Tetragonal PbHgS2 from first principles

This crystal was built from PbZnTe2 (I4/mcm; itself made from InTe by substitution) by replacing Te by S, then replacing Zn by Hg.

How was it computed?
We optimised the atoms and lattice with plane-wave PBE, keeping the symmetry. We then ran the hybrid HSE06 on the result. For comparison we relaxed it with the machine-learned potential PET-OMAD-S and r2SCAN.

Computing times, on virtual CPUs of a shared Intel Xeon (Granite Rapids) server
Method | k-points | One run
PBE | 5×5×5 | 28 s on 1 CPU
r2SCAN | 5×5×5 | 17 s on 1 CPU
HSE06 | 3×3×3 | 2.2 min on 1 CPU
PET-OMAD-S | n/a | under 1 s on 1 CPU
One run is the wall time to compute the 8-atom cell from scratch, at fixed geometry with those k-points, plus any analysis of its bands, orbitals and charges, which differs between methods.

A machine-learned potential finds that this structure, once disturbed, distorts and gains at least 70 meV per atom. Spin-orbit coupling is left out of the properties listed below, though the crystal holds Hg and Pb. The formation energy's elemental references include the S8 molecule.

Where are the atoms?
Tetragonal, I4/mcm (No. 140), with a = 7.317 Å, c = 7.038 Å
Hg 4b (0, 1/2, 1/4)
S 8h (0.311, 0.189, 0)
Pb 4a (0, 0, 1/4)

What is known of its stability?
At 0 K, PBE finds it unstable, with imaginary vibration at the zone centre (down to 56i cm⁻¹).

What does the calculation predict?
Property | Method and value
Band gap (eV) | PBE gives 0.26, HSE06 gives 0.63, r2SCAN gives 0.46
Formation energy (eV/atom) | PBE gives −0.184, PET-OMAD-S gives −0.254, r2SCAN gives −0.310
Volume per atom (Å³) | PBE gives 23.55, PET-OMAD-S gives 22.02, r2SCAN gives 23.05
Harmonic-mean electron mass (m_e) | r2SCAN gives 0.365
Harmonic-mean hole mass (m_e) | r2SCAN gives 0.39
Highest TO phonon at Γ (cm⁻¹) | PBE gives 254, PET-OMAD-S gives 258

The PBE gap is so narrow that the bands may be crossed or inverted.